Crystal record: RbY2TlSe4 (P-6m2)

The starting structure is a calculated one from the Open Quantum Materials Database.

How was it computed?
The geometry is from r2SCAN (our DFT code, 500 eV cutoff) under symmetry constraints. Single-point runs followed with the hybrid HSE06 (VASP). Values from PBEsol (our DFT code) follow a separate relaxation.

Computing times, on virtual CPUs of a shared AMD EPYC server
Method | k-points | One run
r2SCAN (our DFT code) | 7×7×2 | 50 s on 1 CPU
PBEsol (our DFT code) | 7×7×2 | 25 s on 1 CPU
TASK (GPAW) | 7×7×2 | not given
MS2 (GPAW) | 7×7×2 | not given
revPBE0 (our DFT code) | 4×4×1 | 47 s on 1 CPU
HSE06 (VASP) | 4×4×1 | not given
One run is the wall time to compute the 8-atom cell from scratch, at fixed geometry with those k-points, plus any analysis of its bands, orbitals and charges, which differs between methods.

Spin-orbit coupling is left out of the properties listed below, though the crystal holds Tl.

Where are the atoms?
The crystal is hexagonal (P-6m2). Its primitive cell in extended XYZ format, in Å:
8
Lattice="4.1902 0 0 -2.0951 3.6288 0 0 0 15.7326" pbc="T T T"
Se 0 0 5.571
Se 0 0 10.161
Se 0 2.419 2.424
Se 0 2.419 13.308
Rb 0 0 0
Y 2.095 1.21 3.999
Y 2.095 1.21 11.734
Tl 0 2.419 7.866

What does the calculation predict?
Property | Method and value
Band gap (eV) | r2SCAN gives 2.07, HSE06 gives 2.46, PBEsol gives 1.47
Formation energy (eV/atom) | r2SCAN gives −1.832, PBEsol gives −1.564
Volume per atom (Å³) | r2SCAN gives 29.90, PBEsol gives 28.64
Mean static permittivity | r2SCAN gives 14.0, PBEsol gives 15.2
Bulk modulus (GPa) | PBEsol gives 42
Harmonic-mean electron mass (m_e) | r2SCAN gives 0.723, PBEsol gives 0.649

In r2SCAN the gap is indirect; the valence edge is mainly Se p; the conduction edge is mainly Y d. revPBE0 typically makes a semiconductor's gap 0.6 eV too wide. The hybrid revPBE0 in our DFT code disagrees on the band gap, giving 3.13 eV.

What is known of its stability?
At 0 K, r2SCAN finds no imaginary vibration at the zone centre.